Relaxed structures: BaRhB

Films of BaRhB were cut with (100) or (101) faces. Each has the bulk's composition, and bare surfaces. Indices refer to the conventional cell of the ordered crystal (P4/nmm). The in-plane lattice was held at the bulk's, and all atoms relaxed.

BaRhB (P4/nmm), relaxed in PBEsol:
{"group": "P4/nmm", "origin": 2, "cell": {"a": 3.88, "c": 9.58}, "sites": [["B", "2c", 0.25, 0.25, 0.0876], ["Ba", "2c", 0.25, 0.25, 0.7189], ["Rh", "2a", 0.25, 0.75, 0]]}

The (100) surface of BaRhB (P4/nmm), 9.7 Å film, relaxed in r2SCAN:
15
Lattice="3.9156 0 0 0 9.8153 0 0 0 20.7594" pbc="T T F"
Ba 1.958 2.338 6.022
B 1.958 9.283 6.327
Rh 0 9.737 6.591
Ba 0 7.154 8.162
B 0 0.801 8.432
Rh 1.958 0.074 8.451
Rh 0 0.007 10.38
Ba 1.958 2.78 10.38
B 1.958 9.042 10.38
Rh 1.958 0.074 12.308
B 0 0.801 12.327
Ba 0 7.154 12.597
Rh 0 9.737 14.169
B 1.958 9.283 14.432
Ba 1.958 2.338 14.738

The (100) surface of BaRhB (P4/nmm), 9.7 Å film, relaxed in PBEsol:
15
Lattice="3.88 0 0 0 9.5799 0 0 0 20.7594" pbc="T T F"
Ba 1.94 2.289 6.084
B 1.94 9.024 6.344
Rh 0 9.5 6.603
Ba 0 6.976 8.213
B 0 0.832 8.437
Rh 1.94 0.071 8.46
Rh 0 0.014 10.38
Ba 1.94 2.717 10.38
B 1.94 8.796 10.38
Rh 1.94 0.071 12.3
B 0 0.832 12.323
Ba 0 6.976 12.546
Rh 0 9.5 14.156
B 1.94 9.024 14.416
Ba 1.94 2.289 14.675

The (101) surface of BaRhB (P4/nmm), 10.8 Å film, relaxed in r2SCAN:
18
Lattice="10.5674 0 0 0 3.9156 0 0 0 22.6217" pbc="T T F"
B 9.81 0 6.623
Rh 10.106 1.958 7.065
Ba 7.137 1.958 7.301
Ba 2.016 0 7.392
Rh 9.391 0 8.785
B 10.025 1.958 9.099
B 7.721 0 10.057
Rh 8.423 1.958 10.47
Ba 5.055 1.958 10.917
Ba 0.308 0 11.705
Rh 7.507 0 12.152
B 8.209 1.958 12.564
B 5.905 0 13.522
Rh 6.539 1.958 13.837
Ba 3.346 1.958 15.229
Ba 8.793 0 15.321
Rh 5.824 0 15.556
B 6.12 1.958 15.999

The (101) surface of BaRhB (P4/nmm), 10.8 Å film, relaxed in PBEsol:
18
Lattice="10.3358 0 0 0 3.88 0 0 0 22.6217" pbc="T T F"
B 9.61 0 6.65
Rh 9.938 1.94 7.097
Ba 6.987 1.94 7.372
Ba 2.003 0 7.473
Rh 9.211 0 8.805
B 9.876 1.94 9.14
B 7.522 0 10.053
Rh 8.246 1.94 10.474
Ba 4.932 1.94 10.917
Ba 0.313 0 11.704
Rh 7.335 0 12.147
B 8.058 1.94 12.568
B 5.705 0 13.482
Rh 6.37 1.94 13.817
Ba 3.242 1.94 15.149
Ba 8.594 0 15.249
Rh 5.643 0 15.525
B 5.971 1.94 15.971
